Orthorhombic YLu2As3 from first principles

This crystal was built from YAs (Fm-3m) by replacing 66.7% of the Y by Lu in an ordered pattern.

Method
We optimised the atoms and lattice with plane-wave PBE in VASP, keeping the symmetry. For comparison we relaxed it with the machine-learned potential PET-OMat-S.

Computing times, on virtual CPUs of a shared server
Method | k-points | One run
PBE (VASP) | 10×10×10 | 2.6 min on 4 CPUs
r2SCAN (VASP) | 10×10×10 | 5.3 min on 8 CPUs
PET-OMat-S | n/a | under 1 s on 1 CPU
One run is the wall time to compute the 6-atom cell from scratch, at fixed geometry with those k-points, plus any analysis of its bands, orbitals and charges, which differs between methods.

The plasma energy is the unscreened one, from the bands' slopes on the Fermi surface, which was sampled on a fine grid of its own, and not on the k-mesh. It is not the plasmon's energy, which is shifted by transitions between bands. Among metals that have been measured, Drude fits to optical data mostly come within 10% of such values for simple and noble metals. They are up to about 40% lower for transition metals and their compounds, and lower still for strongly correlated ones. The mean over directions is a root mean square. The product ρλ of resistivity and mean free path follows from the Fermi surface alone, which was sampled on a fine grid of its own, and not on the k-mesh. It assumes one mean free path λ for all electrons, and gives neither ρ nor λ by itself. The smaller it is, the less resistivity a thin film's or wire's surfaces add. As a guide to real films it is rough: among metals that have been measured, fits to resistivity against thickness match it for some, and are larger for most, at times tenfold. The mean over directions is a harmonic one.

Structure
The crystal is orthorhombic (Immm). Its primitive cell in extended XYZ format, in Å:
6
Lattice="0 2.8731 2.8731 5.7475 0 0 -2.8737 2.8716 -5.7447" pbc="T T T"
As 0 5.72 -2.847
As 2.874 2.897 -2.897
As 0 2.873 0
Lu 0 0.005 -0.005
Lu 0 2.867 -2.867
Y 2.874 2.873 0

Properties
Formation energy (eV/atom): PBE gives −1.472, PET-OMat-S gives −1.485
Volume per atom (Å³): PBE gives 23.71, PET-OMat-S gives 23.74
Drude plasma energy (mean over directions), in eV: PBE gives 2.48
Resistivity times mean free path, ρλ (mean over directions), in 10⁻¹⁶ Ω m²: PBE gives 57.4

It has no band gap in PBE, and the states at the Fermi level are mainly As p and Lu d.

Stability
At 0 K, PET-OMat-S finds no imaginary vibration in a supercell of 24 atoms.